Magnetic moments of Sm3Ni7As2P2 (C2/m)

The starting structure is that of Gd3Pd7P4 (C2/m), with Gd replaced by Sm, Pd replaced by Ni, and the P on one of its sites replaced by As.

VASP relaxed the atoms and the lattice in PBE, with PBE PAW potentials (P, Ni_pv, As, Sm_3), a 520 eV cutoff, Gaussian smearing of 0.1 eV and 7×7×7 k-points along the computed cell's own vectors. The spins are collinear and spin–orbit coupling is left out, so no moment has an orbital part. An atom's moment is the part within a sphere round it, so the atoms' moments needn't add up to the cell's.

Computing times, on virtual CPUs of a shared server
Method | k-points | Work | Runs | Total CPU time
PBE (VASP) | 7×7×7 | 1 cell of 14 atoms, relaxed | 6 | 19 h
A total includes any relaxation, mostly from another method's geometry, and further runs for band edges, spin states, other properties or references, whose cells and meshes can differ.

The 4f electrons of Sm are frozen in the core, as in Sm³⁺, so no computed moment includes theirs. By Hund's rules the free ion has 0.71 μB, from spin and orbit together, and a crystal's field can lower that. The PBE formation energy is against the pure elements, each relaxed by the same method, and has no fitted corrections. In a test on known compounds, such values lay typically 0.05 eV per atom from measured enthalpies, and over 0.18 in one case of ten. It doesn't show whether the crystal is stable against other compounds.

Property | Method and value
Net spin moment of the 14-atom cell, without the 4f electrons of Sm | PBE gives 0.00 μB
Formation energy | PBE gives −0.772 eV/atom
Volume | PBE gives 15.25 Å³ per atom

In PBE the state given has no atom with a moment of 0.1 μB or more, and no gap or one of under 0.1 eV. Its spins started with sizes of 1.5 μB on Ni. The crystal was first relaxed from a start with parallel spins, and two other patterns of signs were then tried at that geometry. Both ended with much the same moments as the first. An order that wasn't tried may lie lower. The relaxation kept the symmetry of the atoms and their starting spins. Any distortions of under 0.02 Å were then averaged out.

The crystal is monoclinic (C2/m). Its 14-atom cell in POSCAR format:
Sm3Ni7As2P2
1.0
0 -3.9399 0
-7.4935 1.9699 0.0773
-2.0625 1.9699 -7.2082
P Ni As Sm
2 7 2 3
Direct
0.338 0.9594 0.7165
0.662 0.0406 0.2835
0.6764 0.3137 0.0391
0.5114 0.7376 0.2851
0.1632 0.907 0.4194
0.3236 0.6863 0.9609
0.8368 0.093 0.5806
0 0.5 0.5
0.4886 0.2624 0.7149
0.1166 0.3972 0.8359
0.8834 0.6028 0.1641
0.6818 0.6867 0.677
0.3182 0.3133 0.323
0 0 0

Spin moments in μB, without the 4f electrons of Sm, in the same order of atoms:
PBE: 0.00 0.00 0.00 0.00 0.00 0.00 0.00 0.00 0.00 0.00 0.00 0.00 0.00 0.00